Relaxed structures from a DFT study of Cd on Si's site in Si2ON2 (Cmc21)

They can include metastable forms and reference structures, such as a clean host or a free molecule. Learned potentials proposed many of the starting structures, and made any amorphous part.

A periodic cell (CdN32O16Si31, charge -2), relaxed in r2SCAN:
80
Lattice="8.8846 -5.5009 0 -8.8846 -5.5009 0 0 -5.5009 -9.712" pbc="T T T"
Si -3.029 -12.878 -9.701
Si -1.568 -10.172 -9.686
Si -2.812 -7.359 -9.701
O 4.537 -12.364 -9.592
Si 7.144 -10.023 -9.621
O -4.576 -12.429 -9.536
O 0.024 -9.917 -9.439
O -0.472 -14.739 -9.118
N 1.958 -11.767 -8.983
N 2.607 -9.063 -8.989
N 5.949 -8.934 -8.96
N -2.015 -11.678 -8.943
N 6.994 -11.626 -8.929
N -5.932 -8.891 -8.935
N -2.475 -8.893 -8.934
N 1.687 -6.515 -8.932
Si 1.589 -11.911 -7.311
Si -1.558 -11.84 -7.29
Si -5.877 -9.116 -7.308
Si 2.835 -9.125 -7.284
Si 5.897 -9.049 -7.251
Si 1.543 -6.383 -7.304
Si -1.56 -6.264 -7.254
Si -2.814 -9.061 -7.246
O 0.002 -12.213 -7.075
O -4.334 -9.436 -6.835
O 4.375 -9.406 -6.835
O -0.026 -6.557 -6.844
N -6.851 -10.369 -6.577
N 1.914 -10.382 -6.563
N 2.526 -13.129 -6.545
N -2.515 -13.044 -6.521
N -1.847 -10.302 -6.53
N 6.87 -10.274 -6.514
N 2.458 -7.622 -6.533
N -2.475 -7.535 -6.515
Si 1.621 -10.229 -4.865
Si -6.008 -7.499 -4.89
Si 2.894 -7.46 -4.895
Si 1.605 -4.732 -4.918
Si -1.564 -4.646 -4.864
Si -1.512 -10.15 -4.847
Si -2.856 -7.405 -4.845
Si 6.035 -7.384 -4.841
O 0.027 -4.379 -4.681
O 0.056 -9.842 -4.593
O -4.438 -7.145 -4.601
O 4.458 -7.066 -4.628
N 1.906 -11.795 -4.204
N 2.606 -8.982 -4.187
N -1.944 -11.635 -4.079
N -6.366 -9.007 -4.13
N -2.43 -8.9 -4.086
N 6.457 -8.881 -4.082
N 1.943 -6.238 -4.127
N -1.969 -6.141 -4.078
Si 2.919 -9.122 -2.491
Si -7.29 -6.368 -2.505
Si 2.863 -3.629 -2.451
Si -2.862 -9.066 -2.422
Si 1.593 -6.393 -2.445
Si -1.574 -6.328 -2.407
Si 7.345 -6.289 -2.399
Si -2.811 -3.548 -2.413
O 0.011 -12.188 -2.241
O -4.433 -9.434 -2.239
O 4.511 -9.379 -2.211
O -0.001 -6.693 -2.211
N 1.967 -10.358 -1.996
N -6.417 -7.641 -1.711
N 2.55 -7.606 -1.704
N 6.459 -7.556 -1.651
N -2.546 -7.544 -1.652
N 1.948 -4.878 -1.691
N -1.905 -4.806 -1.654
N -1.946 -10.29 -1.628
Cd 1.312 -10.051 -0.024
Si 3.005 -7.442 -0.017
Si 1.608 -4.753 -0.004
Si 2.768 -1.974 -0.009

A periodic cell (CdN32O16Si31, atomic moments summing to 1.5 μB), relaxed in r2SCAN:
80
Lattice="8.8846 -5.5009 0 -8.8846 -5.5009 0 0 -5.5009 -9.712" pbc="T T T"
Si -2.985 -12.857 -9.703
Si -1.56 -10.172 -9.687
Si -2.814 -7.392 -9.699
Si 7.123 -10.052 -9.605
O 4.51 -12.482 -9.545
O -4.546 -12.424 -9.531
O 0.025 -9.894 -9.439
O -0.457 -14.832 -9.006
N 1.961 -11.744 -8.987
N 2.542 -9.005 -8.984
N -6.04 -8.919 -8.958
N 1.754 -6.469 -8.954
N -1.995 -11.67 -8.934
N 6.951 -11.636 -8.928
N -2.461 -8.903 -8.934
N 6.002 -8.908 -8.95
Si 1.577 -11.895 -7.31
Si -1.563 -11.833 -7.275
Si -5.917 -9.114 -7.29
Si -2.811 -9.063 -7.252
Si 2.83 -9.118 -7.276
Si 1.539 -6.373 -7.267
Si -1.591 -6.272 -7.253
Si 5.912 -9.041 -7.232
O 0.001 -12.21 -7.074
O -4.36 -9.44 -6.942
O 4.374 -9.411 -6.888
O -0.033 -6.594 -6.934
N 2.53 -13.114 -6.557
N -6.881 -10.36 -6.582
N 1.9 -10.367 -6.57
N -2.521 -13.038 -6.509
N -1.865 -10.3 -6.516
N 6.873 -10.278 -6.509
N 2.464 -7.611 -6.534
N -2.49 -7.541 -6.51
Si 1.593 -10.224 -4.882
Si -5.988 -7.487 -4.898
Si 2.89 -7.454 -4.884
Si 1.595 -4.721 -4.905
Si -1.562 -4.642 -4.858
Si -1.53 -10.146 -4.835
Si -2.852 -7.397 -4.837
Si 6.035 -7.381 -4.827
O 0.029 -4.362 -4.676
O 0.044 -9.847 -4.568
O -4.435 -7.12 -4.594
O 4.45 -7.091 -4.607
N 1.899 -11.788 -4.212
N 2.578 -8.989 -4.173
N -1.95 -11.631 -4.061
N -6.343 -9.004 -4.145
N -2.441 -8.895 -4.077
N 6.462 -8.878 -4.078
N 1.936 -6.234 -4.131
N -1.951 -6.141 -4.08
Si 2.978 -9.105 -2.506
Si -7.285 -6.421 -2.533
Si 1.577 -6.392 -2.455
Si 2.892 -3.655 -2.471
Si -2.85 -9.054 -2.414
Si -1.567 -6.322 -2.411
Si 7.34 -6.277 -2.391
Si -2.779 -3.544 -2.412
O 0.026 -12.132 -2.205
O -4.416 -9.443 -2.207
O 4.537 -9.369 -2.189
O 0.001 -6.705 -2.193
N 2.078 -10.415 -1.964
N -6.403 -7.656 -1.727
N 2.525 -7.625 -1.709
N 1.959 -4.881 -1.698
N -1.887 -4.803 -1.653
N -1.918 -10.271 -1.61
N -2.538 -7.533 -1.65
N 6.465 -7.547 -1.645
Cd 1.217 -10.053 -0.133
Si 2.84 -1.982 -0.056
Si 2.962 -7.428 -0.039
Si 1.583 -4.741 -0.025

A periodic cell (CdN32O16Si31, charge +2), relaxed in r2SCAN:
80
Lattice="8.8846 -5.5009 0 -8.8846 -5.5009 0 0 -5.5009 -9.712" pbc="T T T"
Si -2.84 -12.929 -9.681
O 4.401 -12.518 -9.619
Si 7.266 -10.199 -9.57
Si 1.497 -10.045 -9.636
O -0.058 -9.731 -9.561
O -4.401 -12.517 -9.501
O -0.113 -15.387 -9.132
N -1.893 -11.689 -8.952
N 1.921 -11.588 -8.958
N 6.807 -11.702 -8.902
N -6.038 -10.237 -8.851
N -2.586 -8.948 -8.949
N 6.263 -8.945 -8.937
N 2.433 -8.783 -8.928
N -6.561 -11.38 -8.746
Si 1.61 -11.87 -7.285
Si -1.528 -11.842 -7.27
Si -2.859 -9.116 -7.254
Si 2.857 -9.048 -7.253
Si -1.631 -6.344 -7.267
Si -6.004 -9.289 -7.208
Si 5.996 -9.062 -7.248
O -0.038 -6.726 -7.172
Si 1.499 -6.313 -7.153
O 0.043 -12.193 -7.057
O -4.426 -9.524 -6.984
O 4.418 -9.364 -7.005
N 2.532 -13.188 -6.641
N -2.481 -13.057 -6.511
N -1.877 -10.322 -6.522
N 1.967 -10.344 -6.55
N 6.921 -10.329 -6.504
N -2.513 -7.605 -6.502
N 2.476 -7.545 -6.499
N 1.84 -4.84 -6.399
Si 1.63 -10.202 -4.86
Si -6.018 -7.506 -4.91
Si -1.502 -10.174 -4.846
Si -2.874 -7.462 -4.835
Si 2.919 -7.423 -4.844
Si 6.032 -7.379 -4.84
Si -1.624 -4.667 -4.833
Si 1.498 -4.678 -4.761
O 0.066 -9.818 -4.585
O -4.458 -7.199 -4.616
O 4.462 -6.995 -4.598
O -0.056 -4.372 -4.47
N 1.926 -11.777 -4.206
N -1.896 -11.668 -4.075
N -6.387 -8.989 -4.051
N 2.611 -8.955 -4.149
N -2.435 -8.946 -4.068
N 6.354 -8.909 -4.099
N -1.993 -6.186 -4.086
N 1.904 -6.216 -4.096
Si 2.936 -9.174 -2.466
Si 1.517 -6.374 -2.488
Si -7.298 -6.345 -2.499
Si -2.796 -9.108 -2.404
Si -1.645 -6.308 -2.426
Si 7.38 -6.341 -2.408
Si 2.966 -3.605 -2.408
Si -2.85 -3.544 -2.427
O -8.844 -6.752 -2.199
O -4.367 -9.453 -2.142
O 4.482 -9.344 -2.115
O -0.038 -6.662 -2.144
N 1.935 -10.349 -1.878
N -6.374 -7.603 -1.681
N 2.41 -7.62 -1.702
N 6.417 -7.552 -1.66
N -1.968 -4.814 -1.672
N -1.816 -10.303 -1.617
N -2.446 -7.599 -1.639
N 2.191 -5.005 -1.517
Cd 0.386 -8.954 -1.245
Si 2.978 -6.629 -0.444
Si -5.934 -7.357 -0.054
Si -1.632 -4.663 0
Si -2.887 -1.936 -0.009

A periodic cell (CdN32O16Si31, charge +4), relaxed in r2SCAN:
80
Lattice="8.8846 -5.5009 0 -8.8846 -5.5009 0 0 -5.5009 -9.712" pbc="T T T"
O 0.103 -16.01 -9.68
Si 1.542 -10.055 -9.701
Si -2.978 -7.503 -9.708
Cd 0.098 -7.26 -9.685
N -6.354 -10.12 -9.578
O -4.273 -12.708 -9.525
O -0.053 -9.634 -9.525
O 4.363 -12.64 -9.398
N -2.318 -14.511 -8.971
N -1.814 -11.751 -8.966
N 6.883 -11.804 -8.97
N 1.884 -11.601 -8.975
N -2.593 -9.019 -8.976
N 2.329 -8.652 -8.958
N 2.516 -14.484 -8.92
N -6.44 -11.26 -8.893
Si -1.572 -11.888 -7.263
Si 1.529 -11.687 -7.273
Si -2.861 -9.119 -7.279
Si 6.016 -9.127 -7.341
Si 2.844 -8.914 -7.299
O 0.106 -6.563 -7.292
Si -1.57 -6.347 -7.299
Si 1.658 -6.037 -7.267
O 4.397 -9.365 -7.22
Si -5.989 -8.939 -7.177
O 0.013 -12.155 -6.95
O -4.455 -9.351 -6.976
N 2.58 -12.88 -6.576
N -1.979 -10.381 -6.552
N 1.863 -10.135 -6.556
N 2.587 -7.328 -6.585
N 6.904 -10.372 -6.533
N -2.377 -7.637 -6.531
N 6.314 -7.614 -6.537
N -6.999 -10.078 -6.424
Si -1.632 -10.235 -4.884
Si 1.484 -10.027 -4.866
Si -2.776 -7.47 -4.869
Si 5.949 -7.51 -4.861
Si -5.894 -7.174 -4.938
Si 2.791 -7.211 -4.915
Si -1.62 -4.708 -4.864
Si 1.463 -4.442 -4.774
O -0.08 -9.898 -4.574
O -4.346 -7.075 -4.629
O -0.097 -4.217 -4.552
O 4.349 -7.278 -4.335
N -2.037 -11.748 -4.152
N 2.326 -8.713 -4.162
N 2.019 -11.498 -4.145
N -2.532 -8.993 -4.136
N 6.304 -9.013 -4.11
N -1.847 -6.24 -4.121
N 2.01 -5.922 -4.081
N -6.66 -8.534 -3.926
Si -7.438 -7.023 -2.937
Si 3.249 -8.548 -2.781
Si -2.812 -9.129 -2.463
Si 7.206 -6.409 -2.504
Si -1.515 -6.38 -2.448
Si 1.585 -6.182 -2.428
Si -2.851 -3.675 -2.436
O -0.063 -1.42 -2.384
Si 2.941 -3.5 -2.343
O 4.402 -9.473 -2.238
O -4.417 -9.384 -2.239
O 0.068 -6.594 -2.16
N -1.97 -10.425 -1.724
N -2.369 -7.657 -1.703
N 6.329 -7.649 -1.669
N -6.381 -7.445 -1.652
N 2.58 -7.434 -1.724
N -1.965 -4.898 -1.67
N 1.943 -4.689 -1.643
Si 7.406 -4.793 -0.067
Si -2.683 -7.518 -0.032
Si 2.812 -7.358 -0.027
Si -5.838 -7.254 -0.043
Si -1.618 -4.726 0

A periodic cell (CdN32O16Si31, charge -1, atomic moments summing to 0.8 μB), relaxed in r2SCAN:
80
Lattice="8.8846 -5.5009 0 -8.8846 -5.5009 0 0 -5.5009 -9.712" pbc="T T T"
Si -3.012 -12.864 -9.697
Si -1.557 -10.173 -9.68
Si -2.821 -7.385 -9.694
O 4.523 -12.409 -9.584
Si 7.133 -10.06 -9.59
O -4.568 -12.433 -9.531
O 0.031 -9.902 -9.437
O -0.449 -14.864 -8.981
N 1.954 -11.76 -8.994
N 2.604 -9.053 -8.999
N -6.016 -8.902 -8.959
N 1.675 -6.513 -8.966
N -2.003 -11.676 -8.934
N 6.963 -11.647 -8.916
N -2.476 -8.908 -8.929
N 5.998 -8.916 -8.946
Si 1.584 -11.909 -7.321
Si -1.56 -11.837 -7.277
Si -5.905 -9.12 -7.322
Si 2.837 -9.123 -7.294
Si 1.523 -6.379 -7.312
Si -2.823 -9.068 -7.244
Si 5.908 -9.047 -7.229
Si -1.58 -6.277 -7.242
O 0.002 -12.213 -7.071
O -4.357 -9.445 -6.886
O 4.376 -9.403 -6.856
O -0.038 -6.573 -6.862
N 2.529 -13.125 -6.556
N -6.873 -10.37 -6.594
N 1.911 -10.378 -6.575
N -2.514 -13.043 -6.508
N -1.86 -10.304 -6.516
N 6.863 -10.284 -6.502
N 2.453 -7.618 -6.55
N -2.488 -7.546 -6.504
Si 1.606 -10.232 -4.888
Si -5.991 -7.502 -4.901
Si 2.883 -7.459 -4.903
Si 1.601 -4.731 -4.927
Si -1.559 -4.648 -4.857
Si -1.525 -10.151 -4.836
Si -2.851 -7.405 -4.833
Si 6.033 -7.386 -4.828
O 0.031 -4.371 -4.678
O 0.051 -9.86 -4.575
O -4.434 -7.137 -4.59
O 4.448 -7.097 -4.62
N 1.914 -11.79 -4.207
N 2.58 -8.991 -4.177
N -1.956 -11.632 -4.059
N -6.351 -9.012 -4.143
N -2.427 -8.899 -4.069
N 6.47 -8.879 -4.075
N 1.938 -6.238 -4.138
N -1.958 -6.143 -4.073
Si 2.975 -9.1 -2.503
Si -7.276 -6.418 -2.523
Si 1.587 -6.396 -2.458
Si 2.885 -3.653 -2.466
Si -2.85 -9.063 -2.405
Si -1.565 -6.329 -2.404
Si 7.345 -6.282 -2.388
Si -2.775 -3.547 -2.408
O 0.027 -12.139 -2.227
O -4.417 -9.449 -2.223
O 4.542 -9.375 -2.204
O 0.004 -6.712 -2.203
N 2.071 -10.405 -1.969
N -6.403 -7.659 -1.722
N 2.544 -7.615 -1.714
N 1.954 -4.885 -1.702
N -1.917 -10.279 -1.601
N 6.476 -7.555 -1.639
N -2.539 -7.54 -1.644
N -1.884 -4.808 -1.649
Cd 1.257 -10.06 -0.105
Si 2.985 -7.441 -0.027
Si 1.603 -4.749 -0.018
Si 2.788 -1.981 -0.026

A periodic cell (CdN32O16Si31, charge +1, atomic moments summing to 0.7 μB), relaxed in r2SCAN:
80
Lattice="8.8846 -5.5009 0 -8.8846 -5.5009 0 0 -5.5009 -9.712" pbc="T T T"
O -4.43 -12.45 -9.553
O 4.396 -12.52 -9.63
Si 7.201 -10.167 -9.592
Si 1.513 -10.031 -9.635
O -0.051 -9.737 -9.595
N -1.907 -11.685 -8.97
N 1.941 -11.583 -8.968
N -2.575 -8.94 -8.958
N 6.166 -8.929 -8.966
O -0.287 -15.334 -8.897
N 6.793 -11.694 -8.918
N 2.432 -8.764 -8.928
N -6.644 -11.404 -8.762
N -6.178 -10.116 -8.841
Si 1.622 -11.893 -7.298
Si -1.528 -11.837 -7.293
Si -2.854 -9.104 -7.26
Si 2.841 -9.051 -7.256
Si 5.972 -9.054 -7.263
Si -1.616 -6.326 -7.287
Si -5.985 -9.346 -7.234
O -0.036 -6.72 -7.159
Si 1.52 -6.321 -7.2
O 0.043 -12.206 -7.1
O 4.403 -9.359 -6.983
O -4.398 -9.51 -6.937
N -6.364 -7.725 -6.658
N 1.971 -10.37 -6.564
N -2.485 -13.046 -6.528
N -1.858 -10.314 -6.54
N 6.901 -10.318 -6.514
N -2.501 -7.588 -6.517
N 2.443 -7.573 -6.492
N 1.875 -4.882 -6.376
Si -1.495 -10.165 -4.859
Si 1.634 -10.231 -4.874
Si -6.019 -7.546 -4.935
Si -2.871 -7.454 -4.853
Si 2.905 -7.435 -4.862
Si 6.028 -7.368 -4.854
Si -1.627 -4.662 -4.847
Si 1.506 -4.711 -4.758
O 0.076 -9.839 -4.608
O -4.462 -7.219 -4.636
O 4.452 -7.002 -4.617
O -0.054 -4.386 -4.492
N 1.917 -11.815 -4.234
N 2.627 -8.98 -4.184
N -1.91 -11.653 -4.084
N -2.415 -8.931 -4.084
N 6.363 -8.894 -4.112
N -2.011 -6.17 -4.095
N 1.899 -6.248 -4.08
N -6.39 -9.013 -4.044
Si 2.937 -9.19 -2.515
Si -7.303 -6.387 -2.525
Si 1.479 -6.415 -2.482
Si -2.769 -9.091 -2.413
Si -1.653 -6.297 -2.431
Si 7.375 -6.318 -2.411
Si 2.985 -3.609 -2.402
Si -2.849 -3.526 -2.441
O -4.346 -9.46 -2.174
O -8.856 -6.764 -2.226
O 4.483 -9.316 -2.136
O -0.062 -6.588 -2.131
N 1.969 -10.391 -1.95
N -6.4 -7.63 -1.67
N -2.484 -7.572 -1.663
N 2.405 -7.644 -1.693
N 6.413 -7.538 -1.671
N -1.989 -4.8 -1.683
N -1.825 -10.298 -1.618
N 2.23 -5.039 -1.511
Cd 1.054 -9.106 -0.484
Si 2.997 -6.574 -0.486
Si -2.889 -7.402 -0.001
Si -5.99 -7.27 -0.028
Si -1.633 -4.659 -0.017
Si -2.892 -1.93 -0.02

A periodic cell (CdN32O16Si31, charge +1, atomic moments summing to 2.2 μB), relaxed in r2SCAN:
80
Lattice="8.8846 -5.5009 0 -8.8846 -5.5009 0 0 -5.5009 -9.712" pbc="T T T"
Si -1.552 -10.181 -9.69
Si -2.804 -7.414 -9.707
Si 7.085 -10.081 -9.63
O 4.522 -12.5 -9.548
O -4.542 -12.425 -9.524
O 0.028 -9.89 -9.437
O -0.536 -14.779 -9.028
N 1.966 -11.74 -8.984
N 2.541 -9 -8.983
N 1.804 -6.411 -8.951
N -1.984 -11.68 -8.936
N 6.953 -11.65 -8.939
N -6.152 -8.877 -8.929
N -2.458 -8.918 -8.938
N 5.998 -8.911 -8.948
Si 1.577 -11.89 -7.304
Si -1.557 -11.841 -7.274
Si -5.914 -9.111 -7.263
Si -2.804 -9.076 -7.257
Si 2.834 -9.117 -7.275
Si -1.594 -6.283 -7.261
Si 5.921 -9.048 -7.215
Si 1.55 -6.371 -7.24
O 0.008 -12.22 -7.074
O -4.362 -9.459 -6.975
O -0.024 -6.612 -6.984
O 4.379 -9.423 -6.904
N 2.535 -13.108 -6.552
N -6.884 -10.356 -6.572
N 1.898 -10.359 -6.566
N -2.518 -13.045 -6.507
N -1.861 -10.31 -6.517
N 6.884 -10.289 -6.513
N -2.488 -7.551 -6.519
N 2.478 -7.606 -6.53
Si 1.589 -10.218 -4.881
Si -5.979 -7.475 -4.891
Si 2.898 -7.444 -4.877
Si -1.561 -4.653 -4.858
Si 1.589 -4.709 -4.891
Si -1.528 -10.152 -4.837
Si -2.848 -7.405 -4.844
Si 6.039 -7.392 -4.825
O 0.026 -4.356 -4.67
O 0.045 -9.844 -4.557
O -4.428 -7.113 -4.593
O 4.456 -7.094 -4.597
N 1.899 -11.779 -4.204
N 2.575 -8.982 -4.163
N -1.937 -11.644 -4.07
N -6.343 -8.991 -4.14
N -2.45 -8.906 -4.085
N 6.449 -8.896 -4.082
N -1.935 -6.157 -4.087
N 1.937 -6.226 -4.132
Si 3 -9.086 -2.508
Si -7.293 -6.427 -2.533
Si 1.575 -6.388 -2.458
Si 2.892 -3.655 -2.47
Si -2.858 -9.055 -2.425
Si -1.557 -6.333 -2.416
Si 7.332 -6.288 -2.4
Si -2.772 -3.563 -2.413
O 0.026 -12.108 -2.184
O -4.422 -9.431 -2.191
O 4.541 -9.388 -2.166
O 0.008 -6.717 -2.184
N 2.077 -10.401 -1.959
N -6.407 -7.647 -1.718
N 2.541 -7.614 -1.71
N 6.472 -7.563 -1.651
N -2.535 -7.541 -1.654
N 1.958 -4.877 -1.696
N -1.88 -4.817 -1.654
N -1.941 -10.285 -1.622
Cd 1.152 -9.987 -0.141
Si 2.857 -2 -0.054
Si 2.975 -7.396 -0.046
Si -2.974 -7.345 0
Si 1.58 -4.736 -0.025

A periodic cell (CdN32O16Si31, charge +3, atomic moments summing to 0.7 μB), relaxed in r2SCAN:
80
Lattice="8.8846 -5.5009 0 -8.8846 -5.5009 0 0 -5.5009 -9.712" pbc="T T T"
Si -2.825 -12.926 -9.675
Si -1.614 -10.155 -9.707
O 4.412 -12.517 -9.567
Si 7.318 -10.176 -9.583
Si 1.5 -10.056 -9.614
O -4.396 -12.527 -9.491
O -0.045 -9.718 -9.538
O -0.036 -15.314 -9.295
N -1.891 -11.678 -8.951
N -2.568 -8.934 -8.962
N -2.588 -14.444 -8.936
N 6.862 -11.687 -8.923
N 1.918 -11.596 -8.937
N -6.174 -10.25 -8.926
N 2.453 -8.812 -8.902
N -6.577 -11.413 -8.755
Si 1.59 -11.873 -7.268
Si -1.545 -11.835 -7.266
Si -2.872 -9.103 -7.275
Si 6.01 -9.072 -7.251
Si -1.612 -6.343 -7.276
Si -6.037 -9.281 -7.225
Si 2.879 -9.076 -7.23
O -0.019 -6.744 -7.176
O -4.454 -9.51 -7.078
Si 1.518 -6.348 -7.126
O 0.025 -12.177 -7.031
O 4.436 -9.401 -6.996
N 2.501 -13.192 -6.614
N -2.499 -13.056 -6.515
N 1.963 -10.353 -6.52
N -1.901 -10.311 -6.521
N 6.957 -10.325 -6.51
N -2.523 -7.59 -6.518
N 2.491 -7.575 -6.471
N 1.853 -4.86 -6.399
Si -6.008 -7.503 -4.899
Si -1.529 -10.166 -4.847
Si 1.607 -10.199 -4.848
Si -2.875 -7.445 -4.849
Si 2.918 -7.419 -4.82
Si 6.03 -7.391 -4.844
Si -1.609 -4.665 -4.835
Si 1.507 -4.676 -4.76
O -4.458 -7.171 -4.614
O 4.46 -7.023 -4.562
O 0.048 -9.813 -4.535
O -0.043 -4.367 -4.461
N 1.922 -11.766 -4.162
N -1.903 -11.67 -4.087
N 2.585 -8.96 -4.105
N -2.459 -8.933 -4.075
N 6.359 -8.915 -4.096
N -1.983 -6.183 -4.091
N 1.915 -6.208 -4.08
N -6.389 -8.978 -4.037
Si -7.327 -6.432 -2.484
Si 1.534 -6.367 -2.47
Si -2.82 -9.09 -2.413
Si 2.999 -9.112 -2.441
Si -1.638 -6.301 -2.431
Si 7.346 -6.331 -2.42
Si 2.962 -3.618 -2.396
Si -2.823 -3.547 -2.422
O -8.872 -6.733 -2.172
O -0.025 -6.701 -2.157
O -4.376 -9.451 -2.121
O -4.372 -3.897 -2.079
N 1.929 -10.341 -1.945
N 2.449 -7.612 -1.687
N 6.39 -7.536 -1.669
N -1.92 -4.804 -1.675
N -1.822 -10.284 -1.642
N -6.385 -7.618 -1.648
N -2.448 -7.588 -1.642
Cd 0.222 -8.939 -1.511
N 2.184 -5.003 -1.503
Si 2.992 -6.633 -0.405
Si -2.871 -1.917 -0.005
Si 2.964 -1.903 -0.023

A periodic cell (CdN32O16Si31, charge -4), relaxed in r2SCAN:
80
Lattice="8.8846 -5.5009 0 -8.8846 -5.5009 0 0 -5.5009 -9.712" pbc="T T T"
Si 2.913 -12.943 -9.707
Si 1.614 -10.164 -9.695
Cd 0.81 -15.396 -9.635
O -4.459 -12.503 -9.596
O 4.493 -12.533 -9.575
O 0.013 -9.863 -9.51
N 6.121 -9.049 -9.139
N -1.901 -11.778 -9.023
N 1.994 -11.67 -8.961
N 6.966 -11.743 -8.966
N -2.517 -8.998 -8.987
N 2.598 -8.964 -8.976
N 2.619 -14.37 -8.937
N 1.867 -6.314 -8.926
O -0.968 -13.801 -7.585
Si 6.298 -8.954 -7.357
Si -1.418 -12.172 -7.34
Si 1.69 -11.784 -7.271
Si -2.842 -9.186 -7.293
Si -5.991 -9.099 -7.33
Si 3.064 -9.063 -7.295
Si -1.556 -6.364 -7.291
Si 1.601 -6.369 -7.312
O 4.613 -9.369 -7.079
O -4.423 -9.44 -6.99
O 0.014 -6.677 -6.953
O 0.13 -11.775 -6.925
N -1.913 -10.412 -6.606
N -2.472 -7.641 -6.563
N 2.526 -13.094 -6.529
N -2.795 -12.913 -6.506
N 6.882 -10.408 -6.52
N -6.928 -10.337 -6.537
N 2.172 -10.312 -6.511
N 2.573 -7.572 -6.509
Si -1.523 -10.25 -4.969
Si 1.647 -10.189 -4.879
Si -6.009 -7.463 -4.875
Si -2.84 -7.493 -4.899
Si 5.935 -7.411 -4.861
Si -1.612 -4.704 -4.893
Si 1.544 -4.692 -4.891
Si 2.877 -7.426 -4.838
O 0.05 -9.88 -4.697
O -4.418 -7.194 -4.617
O -0.032 -4.377 -4.615
O 4.406 -7.064 -4.398
N 1.966 -11.727 -4.154
N -2.444 -8.999 -4.158
N -1.921 -11.728 -4.143
N -6.428 -8.957 -4.115
N 6.357 -8.956 -4.124
N 2.526 -8.927 -4.113
N -1.95 -6.225 -4.126
N 1.908 -6.192 -4.109
Si -2.872 -9.146 -2.497
Si -1.585 -6.371 -2.456
Si 7.325 -6.377 -2.478
Si -7.304 -6.304 -2.459
Si 2.833 -9.111 -2.417
Si 1.579 -6.339 -2.427
Si -2.877 -3.612 -2.446
Si 2.843 -3.575 -2.445
O 0.006 -12.23 -2.269
O -4.463 -9.42 -2.298
O 4.437 -9.398 -2.183
O -0.004 -6.664 -2.201
N 1.871 -10.31 -1.856
N -2.508 -7.625 -1.753
N -2.022 -10.411 -1.74
N -6.405 -7.583 -1.698
N 2.505 -7.561 -1.682
N 6.436 -7.629 -1.691
N -1.955 -4.866 -1.696
N 1.942 -4.825 -1.677
Si -2.915 -7.477 -0.068
Si -1.569 -4.751 -0.002
Si 7.293 -4.671 -0.047
Si -2.839 -1.96 -0.017
Si 2.834 -1.882 -0.004
